Trigonal La4Al3 from first principles

This crystal was built from La4In3 (R-3) by replacing In by Zn, then replacing Zn by Al.

Method
r2SCAN: meta-GGA DFT, gave the structure
HSE06: hybrid DFT, relaxed for itself
PBEsol: plane-wave DFT, relaxed for itself

Computing times, on virtual CPUs of a shared AMD EPYC server
Method | k-points | One run
r2SCAN | 5×5×5 | 1.8 min on 1 CPU
PBEsol | 5×5×5 | 49 s on 1 CPU
r2SCAN+SOC | 5×5×5 | 94 s on 2 CPUs
HSE06 | 5×5×5 | 67 s on 8 CPUs
One run is the wall time to compute the 14-atom cell from scratch, at fixed geometry with those k-points, plus any analysis of its bands, orbitals and charges, which differs between methods.

HSE06 tends to make a metal's bands too wide and its moments too large, so a GGA is often nearer to measurement. The density of states is a broadened average over interpolated bands, and can be 20% or more from the value at the Fermi level itself.

Structure
The crystal is trigonal (R-3). Its primitive cell in POSCAR format:
La4Al3
1.0
7.16 4.1338 2.2518
-7.16 4.1338 2.2518
0 -8.2677 2.2518
Al La
6 8
Direct
0.5098 0.087 0.1994
0.4902 0.913 0.8006
0.087 0.1994 0.5098
0.913 0.8006 0.4902
0.1994 0.5098 0.087
0.8006 0.4902 0.913
0 0 0
0.5 0.5 0.5
0.0311 0.5849 0.7135
0.9689 0.4151 0.2865
0.5849 0.7135 0.0311
0.4151 0.2865 0.9689
0.7135 0.0311 0.5849
0.2865 0.9689 0.4151

Properties
Property | Method and value
Formation energy (eV/atom) | r2SCAN gives −0.317, HSE06 gives −0.336, PBEsol gives −0.271
Volume per atom (Å³) | r2SCAN gives 28.56, HSE06 gives 28.63, PBEsol gives 27.06
Bulk modulus (GPa) | r2SCAN gives 46, PBEsol gives 50
Density of states within 0.4 eV of E_F (states/eV per atom) | r2SCAN gives 0.92, HSE06 gives 0.77, PBEsol gives 1.00
Shear modulus (GPa) | r2SCAN gives 19, PBEsol gives 18

It has no band gap in r2SCAN, and the states at the Fermi level are mainly La d and Al p. It has none in HSE06 either.

Stability
At 0 K, PBEsol finds it unstable, with imaginary vibration at the zone centre (down to 60i cm⁻¹).